Orthorhombic PbCd3Se2Te2 from first principles

The starting structure is that of CdTe (F-43m), with 1/2 of the Te replaced by Se and 1/4 of the Cd replaced by Pb in one ordered arrangement.

How was it computed?
r2SCAN: meta-GGA DFT (our DFT code), gave the structure
HSE06: hybrid DFT (our DFT code), at the r2SCAN geometry

Computing times, on virtual CPUs of a shared AMD EPYC server
Method | k-points | One run
r2SCAN (our DFT code) | 6×4×4 | 1.7 min on 1 CPU
mBJ (VASP) | 6×4×4 | not given
MS0 (VASP) | 6×4×4 | not given
HSE06 (our DFT code) | 3×2×2 | 67 s on 1 CPU
RS-DDH (VASP) | 3×2×2 | not given
One run is the wall time to compute the 8-atom cell from scratch, at fixed geometry with those k-points, plus any analysis of its bands, orbitals and charges, which differs between methods. One run of RS-DDH (VASP) leaves out the run for its permittivity.

Spin-orbit coupling is left out of the properties listed below, though the crystal holds Pb and Te. For the thermal conductivity, force constants were fitted to randomly displaced supercells, with k-meshes of their own, for the phonons' Boltzmann equation with three-phonon, four-phonon and isotope scattering. The crystal is perfect, ordered and at its 0 K volume, and conduction and scattering by electrons are left out. With r2SCAN or PBEsol, half of about 90 measured crystals came within a fifth and nine in ten within a factor of 2, not counting the softest and most anharmonic, for which no value is given. Heat that tunnels between modes is added, by Wigner's formula. A random alloy can conduct several times less than an ordered one, and tens of times less if its masses differ widely. A learned potential lacks long-range dipole forces, and is typically 10 to 25% from DFT.

Where are the atoms?
data_PbCd3Se2Te2
_symmetry_space_group_name_H-M 'Amm2'
_symmetry_Int_Tables_number 38
_cell_length_a 4.48
_cell_length_b 10.125
_cell_length_c 11.524
_cell_angle_alpha 90
_cell_angle_beta 90
_cell_angle_gamma 90
loop_
_atom_site_label
_atom_site_fract_x
_atom_site_fract_y
_atom_site_fract_z
Se1 0 0.2917 0.1178
Cd1 0.5 0.2802 0.242
Cd2 0 0 0.4802
Te1 0.5 0 0.3285
Te2 0.5 0 0.8959
Pb1 0 0 0.076

What is known of its stability?
At 0 K, r2SCAN finds no imaginary vibration at the zone centre, though PBEsol in our DFT code finds a vibration that is very soft or unstable.

What does the calculation predict?
Band gap (eV): r2SCAN gives 1.23, HSE06 gives 1.57
Formation energy (eV/atom): r2SCAN gives −0.579
Volume per atom (Å³): r2SCAN gives 32.67
Mean lattice thermal conductivity at 300 K (W/(m K)): r2SCAN gives 1.18

In r2SCAN the gap is indirect; the valence edge is mainly Se p and Te p. LDA in the program GPAW disagrees on the band gap, giving 0.73 eV. PBEsol in our DFT code disagrees on the formation energy, giving −0.397 eV/atom.